Relaxed structures: Nb3Al5

In Nb3Al5, one Al atom in 20 (next to 6 Al and 6 Nb) was replaced by Ga or Pb. All runs used one cell of 32 atoms, in which the atoms and the lattice relaxed.

Nb3Al5 (P4/mmm), relaxed in r2SCAN:
{"group": "P4/mmm", "cell": {"a": 3.961, "c": 8.285}, "sites": [["Al", "1a", 0, 0, 0], ["Al", "4i", 0, 0.5, 0.25], ["Nb", "1b", 0, 0, 0.5], ["Nb", "1c", 0.5, 0.5, 0], ["Nb", "1d", 0.5, 0.5, 0.5]]}

Nb3Al5 (P4/mmm), relaxed in r2SCAN+SOC:
{"group": "P4/mmm", "cell": {"a": 3.961, "c": 8.285}, "sites": [["Al", "1a", 0, 0, 0], ["Al", "4i", 0, 0.5, 0.25], ["Nb", "1b", 0, 0, 0.5], ["Nb", "1c", 0.5, 0.5, 0], ["Nb", "1d", 0.5, 0.5, 0.5]]}

Nb3Al5 (P4/mmm), relaxed in HSE06:
{"group": "P4/mmm", "cell": {"a": 3.956, "c": 8.271}, "sites": [["Al", "1a", 0, 0, 0], ["Al", "4i", 0, 0.5, 0.2513], ["Nb", "1b", 0, 0, 0.5], ["Nb", "1c", 0.5, 0.5, 0], ["Nb", "1d", 0.5, 0.5, 0.5]]}

Ga substituting for Al (next to 6 Al and 6 Nb) in Nb3Al5 (P4/mmm), 1 in 20, relaxed in r2SCAN:
32
Lattice="0 7.9037 0 -7.9299 0 0 3.9649 3.9519 8.2872" pbc="T T T"
Nb -5.955 1.976 0.008
Nb -1.975 1.976 0.008
Nb -5.955 5.928 0.006
Nb -1.975 5.928 0.006
Al -3.965 1.976 2.07
Ga 0 1.976 2.088
Al -5.942 3.957 2.07
Al -1.988 3.957 2.07
Al -3.965 5.928 2.073
Al 0 5.928 2.075
Al -5.942 7.899 2.07
Al -1.988 7.899 2.07
Nb -1.976 1.976 4.134
Nb 1.976 1.976 4.134
Nb -3.965 3.947 4.144
Nb 0 3.956 4.147
Nb -1.983 5.928 4.144
Nb 1.983 5.928 4.144
Nb -3.965 7.908 4.144
Nb 0 7.899 4.147
Al -1.978 3.952 6.214
Al 1.978 3.952 6.214
Al -3.965 5.928 6.216
Al 0 5.928 6.215
Al -1.978 7.904 6.214
Al 1.978 7.904 6.214
Al -3.965 9.88 6.211
Al 0 9.88 6.216
Al -3.965 3.95 8.28
Al 0 3.954 8.282
Al -3.965 7.906 8.28
Al 0 7.901 8.282

Ga substituting for Al (next to 6 Al and 6 Nb) in Nb3Al5 (P4/mmm), 1 in 20, relaxed in PBEsol:
32
Lattice="0 7.8592 0 -7.8832 0 0 3.9416 3.9296 8.2825" pbc="T T T"
Nb -5.922 1.965 0.009
Nb -1.961 1.965 0.009
Nb -5.922 5.894 0.006
Nb -1.961 5.894 0.006
Al -3.942 1.965 2.076
Ga 0 1.965 2.095
Al -5.909 3.934 2.077
Al -1.974 3.934 2.077
Al -3.942 5.894 2.079
Al 0 5.894 2.082
Al -5.909 7.855 2.077
Al -1.974 7.855 2.077
Nb -1.964 1.965 4.13
Nb 1.964 1.965 4.13
Nb -3.942 3.925 4.141
Nb 0 3.934 4.145
Nb -5.912 5.894 4.141
Nb -1.971 5.894 4.141
Nb -3.942 7.864 4.141
Nb 0 7.855 4.145
Al -1.967 3.929 6.203
Al 1.967 3.929 6.203
Al -3.942 5.894 6.205
Al 0 5.894 6.205
Al -1.967 7.859 6.203
Al 1.967 7.859 6.203
Al -3.942 9.824 6.2
Al 0 9.824 6.206
Al -3.942 3.928 8.277
Al 0 3.932 8.278
Al -3.942 7.861 8.277
Al 0 7.857 8.278

Ga substituting for Al (next to 6 Al and 6 Nb) in Nb3Al5 (P4/mmm), 1 in 20, relaxed in r2SCAN+SOC:
32
Lattice="0 7.9036 0 -7.9302 0 0 3.9651 3.9518 8.2871" pbc="T T T"
Nb -5.955 1.976 0.008
Nb -1.975 1.976 0.008
Nb -5.955 5.928 0.006
Nb -1.975 5.928 0.006
Al -3.965 1.976 2.07
Ga 0 1.976 2.088
Al -5.942 3.957 2.07
Al -1.988 3.957 2.07
Al -3.965 5.928 2.073
Al 0 5.928 2.075
Al -5.942 7.899 2.07
Al -1.988 7.899 2.07
Nb -1.976 1.976 4.134
Nb 1.976 1.976 4.134
Nb -3.965 3.948 4.144
Nb 0 3.956 4.147
Nb -1.982 5.928 4.144
Nb 1.982 5.928 4.144
Nb -3.965 7.908 4.144
Nb 0 7.9 4.147
Al -1.979 3.952 6.214
Al 1.979 3.952 6.214
Al -3.965 5.928 6.216
Al 0 5.928 6.216
Al -1.979 7.904 6.214
Al 1.979 7.904 6.214
Al -3.965 9.88 6.211
Al 0 9.88 6.216
Al -3.965 3.95 8.28
Al 0 3.954 8.282
Al -3.965 7.906 8.28
Al 0 7.901 8.282

Ga substituting for Al (next to 6 Al and 6 Nb) in Nb3Al5 (P4/mmm), 1 in 20, relaxed in HSE06:
32
Lattice="0 7.8939 0 -7.9195 0 0 3.9598 3.9469 8.2746" pbc="T T T"
Nb -5.944 1.973 0.006
Nb -1.975 1.973 0.006
Nb -5.945 5.92 0.006
Nb -1.975 5.92 0.006
Al -3.96 1.973 2.078
Ga 0 1.973 2.094
Al -5.934 3.951 2.077
Al -1.986 3.951 2.077
Al -3.96 5.92 2.081
Al 0 5.92 2.082
Al -5.934 7.889 2.077
Al -1.986 7.889 2.077
Nb -1.975 1.973 4.13
Nb 1.975 1.973 4.13
Nb -3.96 3.943 4.138
Nb 0 3.951 4.14
Nb -1.98 5.92 4.138
Nb 1.98 5.92 4.138
Nb -3.96 7.898 4.138
Nb 0 7.889 4.14
Al -1.976 3.947 6.195
Al 1.976 3.947 6.195
Al -3.96 5.92 6.197
Al 0 5.92 6.195
Al -1.976 7.893 6.195
Al 1.976 7.893 6.195
Al -3.96 9.867 6.193
Al 0 9.867 6.196
Al -3.96 3.945 8.269
Al 0 3.949 8.269
Al -3.96 7.896 8.269
Al 0 7.891 8.269

Pb substituting for Al (next to 6 Al and 6 Nb) in Nb3Al5 (P4/mmm), 1 in 20, relaxed in r2SCAN:
32
Lattice="0 7.9116 0 -8.0024 0 0 4.0012 3.9558 8.3636" pbc="T T T"
Al -4.001 1.978 2.105
Pb 0 1.978 2.066
Al -5.925 4.013 2.097
Al -2.078 4.013 2.097
Al -4.001 5.934 2.117
Al 0 5.934 2.087
Al -5.925 7.855 2.097
Al -2.078 7.855 2.097
Nb -4.001 3.967 4.213
Nb 0 3.979 4.203
Nb -1.993 5.934 4.211
Nb 1.993 5.934 4.211
Nb -4.001 7.901 4.213
Nb 0 7.889 4.203
Nb -5.968 9.89 4.225
Nb -2.035 9.89 4.225
Al -1.98 3.96 6.275
Al 1.98 3.96 6.275
Al -4.001 5.934 6.292
Al 0 5.934 6.266
Al -1.98 7.908 6.275
Al 1.98 7.908 6.275
Al -4.001 9.89 6.276
Al 0 9.89 6.258
Al -4.001 3.921 8.259
Nb -1.922 5.934 8.34
Nb 1.922 5.934 8.34
Al -4.001 7.946 8.259
Al 0 7.922 8.345
Al 0 11.857 8.345
Nb -1.98 9.89 8.362
Nb 1.98 9.89 8.362

Pb substituting for Al (next to 6 Al and 6 Nb) in Nb3Al5 (P4/mmm), 1 in 20, relaxed in PBEsol:
32
Lattice="0 7.8462 0 -7.9753 0 0 3.9877 3.9231 8.3588" pbc="T T T"
Al -3.988 1.962 2.116
Pb 0 1.962 2.062
Al -5.907 3.981 2.104
Al -2.069 3.981 2.104
Al -3.988 5.885 2.126
Al 0 5.885 2.09
Al -5.907 7.788 2.104
Al -2.069 7.788 2.104
Nb -3.988 3.936 4.212
Nb 0 3.946 4.196
Nb -1.986 5.885 4.209
Nb 1.986 5.885 4.209
Nb -3.988 7.833 4.212
Nb 0 7.823 4.196
Nb -5.947 9.808 4.216
Nb -2.029 9.808 4.216
Al 0 9.808 6.242
Al -1.974 3.926 6.264
Al 1.974 3.926 6.264
Al -3.988 5.885 6.286
Al 0 5.885 6.254
Al -1.974 7.843 6.264
Al 1.974 7.843 6.264
Al -3.988 9.808 6.265
Al -3.988 3.891 8.259
Nb -1.899 5.885 8.34
Nb 1.899 5.885 8.34
Al -3.988 7.878 8.259
Al 0 7.86 8.341
Al 0 11.756 8.341
Nb -1.966 9.808 8.358
Nb 1.966 9.808 8.358

Pb substituting for Al (next to 6 Al and 6 Nb) in Nb3Al5 (P4/mmm), 1 in 20, relaxed in r2SCAN+SOC:
32
Lattice="0 7.9067 0 -8.0044 0 0 4.0022 3.9533 8.3616" pbc="T T T"
Nb -5.984 5.93 0
Nb -2.02 5.93 0
Al -4.002 1.977 2.105
Pb 0 1.977 2.068
Al -5.926 4.01 2.096
Al -2.078 4.01 2.096
Al -4.002 5.93 2.115
Al 0 5.93 2.086
Al -5.926 7.85 2.096
Al -2.078 7.85 2.096
Nb -4.002 3.965 4.212
Nb 0 3.975 4.202
Nb -1.993 5.93 4.208
Nb 1.993 5.93 4.208
Nb -4.002 7.895 4.212
Nb 0 7.885 4.202
Nb -5.969 9.883 4.223
Nb -2.035 9.883 4.223
Al -1.981 3.958 6.274
Al 1.981 3.958 6.274
Al -4.002 5.93 6.29
Al 0 5.93 6.265
Al -1.981 7.902 6.274
Al 1.981 7.902 6.274
Al -4.002 9.883 6.275
Al 0 9.883 6.258
Al -4.002 3.919 8.256
Al 0 3.944 8.343
Nb -1.925 5.93 8.341
Nb 1.925 5.93 8.341
Al -4.002 7.941 8.256
Al 0 7.916 8.343

Pb substituting for Al (next to 6 Al and 6 Nb) in Nb3Al5 (P4/mmm), 1 in 20, relaxed in HSE06:
32
Lattice="0 7.9007 0 -7.9849 0 0 3.9924 3.9503 8.3526" pbc="T T T"
Nb -5.969 5.925 0.001
Nb -2.016 5.925 0.001
Al -3.992 1.975 2.111
Pb 0 1.975 2.072
Al -5.914 4.005 2.105
Al -2.071 4.005 2.105
Al -3.992 5.925 2.127
Al 0 5.926 2.095
Al -5.914 7.846 2.105
Al -2.071 7.846 2.105
Nb -3.992 3.966 4.206
Nb 0 3.965 4.195
Nb -1.982 5.925 4.203
Nb 1.982 5.925 4.203
Nb -3.992 7.885 4.206
Nb 0 7.886 4.195
Nb -5.947 9.876 4.219
Nb -2.038 9.876 4.219
Al 0 5.926 6.247
Al 0 9.876 6.238
Al -1.976 3.956 6.256
Al 1.976 3.956 6.256
Al -3.992 5.925 6.27
Al -1.976 7.895 6.256
Al 1.976 7.895 6.256
Al -3.992 9.876 6.26
Al -3.992 3.917 8.254
Al 0 3.941 8.334
Nb -1.916 5.925 8.328
Nb 1.916 5.925 8.328
Al -3.992 7.934 8.254
Al 0 7.91 8.334
